Relaxed structures: Pt2CoAl3

In Pt2CoAl3, a fraction x of the Co atoms was replaced by Cu. Every composition used one cell of 12 atoms with 2 of these sites, and the atoms and the lattice relaxed.

Pt4CoCuAl6 (I4/mmm), relaxed in PBEsol (VASP):
{"group": "I4/mmm", "cell": {"a": 4.301, "c": 17.639}, "sites": [["Al", "4d", 0, 0.5, 0.25], ["Al", "8g", 0, 0.5, 0.077], ["Co", "2b", 0, 0, 0.5], ["Cu", "2a", 0, 0, 0], ["Pt", "4e", 0, 0, 0.1682], ["Pt", "4e", 0, 0, 0.3398]]}

Pt2CuAl3 (P4/mmm), relaxed in r2SCAN (VASP):
{"group": "P4/mmm", "cell": {"a": 3.11, "c": 8.654}, "sites": [["Al", "1d", 0.5, 0.5, 0.5], ["Al", "2h", 0.5, 0.5, 0.1608], ["Cu", "1a", 0, 0, 0], ["Pt", "2g", 0, 0, 0.3282]]}

Pt2CuAl3 (P4/mmm), relaxed in PBEsol (VASP):
{"group": "P4/mmm", "cell": {"a": 3.114, "c": 8.603}, "sites": [["Al", "1d", 0.5, 0.5, 0.5], ["Al", "2h", 0.5, 0.5, 0.1606], ["Cu", "1a", 0, 0, 0], ["Pt", "2g", 0, 0, 0.3282]]}
